Relaxed structures: CdSnP2

In CdSnP2, every Sn atom was replaced by Si, Ge or Pb. Each began in the structure of CdSnP2, and the atoms and the lattice relaxed within its symmetry.

CdSiP2 (R3m), relaxed in PBEsol (GPAW):
{"group": "R3m", "cell": {"a": 3.905, "c": 19.518}, "sites": [["Cd", "3a", 0, 0, 0.4982], ["P", "3a", 0, 0, 0.1168], ["P", "3a", 0, 0, 0.6288], ["Si", "3a", 0, 0, 0.0061]]}

CdGeP2 (R3m), relaxed in PBEsol (GPAW):
{"group": "R3m", "cell": {"a": 4.008, "c": 19.622}, "sites": [["Cd", "3a", 0, 0, 0.504], ["Ge", "3a", 0, 0, 0.994], ["P", "3a", 0, 0, 0.3734], ["P", "3a", 0, 0, 0.8786]]}

CdGeP2 (R3m), held on the lattice of CdSnP2, relaxed in PBEsol (GPAW):
{"group": "R3m", "cell": {"a": 4.16, "c": 20.169}, "sites": [["Cd", "3a", 0, 0, 0.4939], ["Ge", "3a", 0, 0, 0.0069], ["P", "3a", 0, 0, 0.1216], ["P", "3a", 0, 0, 0.6276]]}
